Ti4MoPd3 (P4/mmm)

This crystal was modelled from Ti4VPd3 (P4/mmm) by replacing V by Mo.

How was it computed?
Structure relaxed by r2SCAN in our DFT code. Relaxed separately: the hybrid HSE06 (our DFT code) and PBEsol (our DFT code).

Computing times, on virtual CPUs of a shared AMD EPYC server
Method | k-points | One run
r2SCAN (our DFT code) | 12×12×3 | 48 s on 1 CPU
r2SCAN (GPAW) | 12×12×3 | not given
PBEsol (our DFT code) | 12×12×3 | 28 s on 1 CPU
r2SCAN-L (VASP) | 12×12×3 | not given
r2SCAN+SOC (our DFT code) | 12×12×3 | 55 s on 2 CPUs
HSE06 (our DFT code) | 10×10×3 | 39 s on 6 CPUs
HISS (our DFT code) | 10×10×3 | 40 s on 6 CPUs
One run is the wall time to compute the 8-atom cell from scratch, at fixed geometry with those k-points, plus any analysis of its bands, orbitals and charges, which differs between methods.

The cell's proportions changed by 34% as it relaxed. A machine-learned potential finds that this structure, once disturbed, distorts and gains at least 7 meV per atom. HSE06 tends to make a metal's bands too wide and its moments too large, so a GGA is often nearer to measurement. The density of states is a broadened average over interpolated bands, and can be 20% or more from the value at the Fermi level itself. The k-mesh alone can make changes of about 3% in the density of states, so its trend here is hardly resolved.

Where are the atoms?
{"space_group": "P4/mmm (No. 123)", "abc_angstrom": [3.239, 3.239, 11.928], "angles": [90, 90, 90], "sites": [["Ti", "2g", 0, 0, 0.1209], ["Ti", "2g", 0, 0, 0.3771], ["Mo", "1c", 0.5, 0.5, 0], ["Pd", "1d", 0.5, 0.5, 0.5], ["Pd", "2h", 0.5, 0.5, 0.258]]}

What does the calculation predict?
Formation energy (eV/atom): r2SCAN gives −0.449, HSE06 gives −0.486, PBEsol gives −0.456
Volume per atom (Å³): r2SCAN gives 15.64, HSE06 gives 15.59, PBEsol gives 15.28
Bulk modulus (GPa): PBEsol gives 175
Density of states at E_F (states/eV per atom): r2SCAN gives 1.10, HSE06 gives 0.75, PBEsol gives 1.18

It has no band gap in r2SCAN, and the states at the Fermi level are mainly Ti d. It has none in HSE06 or HISS either.

What is known of its stability?
At 0 K, PBEsol finds no imaginary vibration at the zone centre, though the machine-learned potential PET-MAD-S 1.6 finds it unstable, with imaginary vibration in a supercell of 32 atoms (down to 92i cm⁻¹).